Relaxed structures: Ge2TeSe

Sheets with different numbers of (001) layers were taken from layered Ge2TeSe, stacked as in the bulk. Indices refer to the conventional cell of the ordered crystal (Pmc21). Each sheet stands free in vacuum, and its atoms and in-plane lattice relaxed.

A sheet of Ge2TeSe (Pmc21), 1 layer, relaxed in rev-vdW-DF2 (VASP):
4
Lattice="4.3518 0 0 0 4.0856 0 0 0 15.7629" pbc="T T F"
Te 2.286 3.064 6.38
Ge 0.357 1.021 6.684
Ge 2.704 3.064 9.11
Se 0.081 1.021 9.199

A sheet of Ge2TeSe (Pmc21), 3 layers, relaxed in rev-vdW-DF2 (VASP):
12
Lattice="4.3981 0 0 0 4.0855 0 0 0 27.3557" pbc="T T F"
Te 2.416 3.064 6.417
Ge 0.494 1.021 6.618
Se 0.202 1.021 9.14
Ge 2.883 3.064 9.169
Ge 1.864 1.021 12.337
Te 4.346 3.064 12.315
Se 2.128 1.021 14.881
Ge 3.826 3.064 15.051
Te 2.143 3.064 18.062
Ge 0.224 1.021 18.19
Se 4.331 1.021 20.721
Ge 2.621 3.064 20.775
